Crystal record: HfRuAl2 (F-43m)

This crystal was derived from TiRuAl2 (F-43m) by replacing Ti by Hf.

How was it computed?
The geometry is from r2SCAN (VASP, 450 eV cutoff) under symmetry constraints. Single-point runs followed with G0W0@r2SCAN (VASP).

Computing times, on virtual CPUs of a shared Intel Xeon server
Method | k-points | One run
r2SCAN (VASP) | 8×8×8 | not given
GLLB-SC (GPAW) | 8×8×8 | 25 s on 2 CPUs
G0W0@r2SCAN (VASP) | 6×6×6 | not given
QSGW (VASP) | 4×4×4 | not given
PBEsol+DMFT (w2dynamics) | 16×16×16 | not given
One run is the wall time to compute the 4-atom cell from scratch, at fixed geometry with those k-points, plus any analysis of its bands, orbitals and charges, which differs between methods. DMFT's k-points and times are for primitive cells, which can have fewer atoms, and one run covers its bands and all the iterations of its loop.

The G0W0@r2SCAN gap is rough, as its basis and k-mesh aren't fully converged. A mobility here is the drift mobility that phonons alone allow, with no impurities, defects or alloy disorder; a Hall mobility can be 0.6 to 2 times that. It is from the Boltzmann equation at the r2SCAN geometry, with bands fitted to a separate HSE06 run and spin–orbit coupling added. The phonons and couplings are PBEsol's, as the program for them takes no meta-GGA. The phonons are adjusted to match the speeds of sound and zone-centre vibrations of r2SCAN (VASP), and PBEsol's permittivity is lowered by a rule tuned to measured ones. In tests with r2SCAN the mobility was 0.7 to 1.2 times the highest measured one for the purest crystals (Si, Ge, GaAs and InP). Across 33 crystals this ratio was typically 1.3, as it was with PBEsol, and between 0.8 and 5 in four cases out of five. A change of under about 10% can be numerical.

What does the calculation predict?
Property | r2SCAN | G0W0@r2SCAN
Band gap (eV) | 0.26 | 0.09
Formation energy (eV/atom) | −0.563 | n/a
Volume per atom (Å³) | 15.58 | n/a
Electron mobility at 300 K (mean over directions), in cm²/(V s) | 355 | n/a

The r2SCAN gap is so narrow that the bands may be crossed or inverted. QSGW tends to overestimate gaps. The self-consistent QSGW in the program VASP gives a band gap of 0.25 eV. GLLB-SC in the program GPAW disagrees on the band gap, giving 0.56 eV. RPA@r2SCAN in the program VASP has no result, as it didn't converge within the allowed steps. Dynamical mean-field theory (PBEsol+DMFT in w2dynamics; U = 4.7 eV and J = 0.62 eV on Ru d) describes the paramagnet at 600 K. Such results depend on U and J. The paramagnet is a semimetal, or has a gap too narrow to survive at this temperature. It has no large unscreened d moment.

What is known of its stability?
At 0 K, r2SCAN finds no imaginary vibration at the zone centre.

Where are the atoms?
The crystal is cubic (F-43m). Its primitive cell in extended XYZ format, in Å:
4
Lattice="0 3.147 3.147 3.147 0 3.147 3.147 3.147 0" pbc="T T T"
Al 3.147 3.147 3.147
Al 1.574 1.574 1.574
Hf 0 0 0
Ru 4.721 4.721 4.721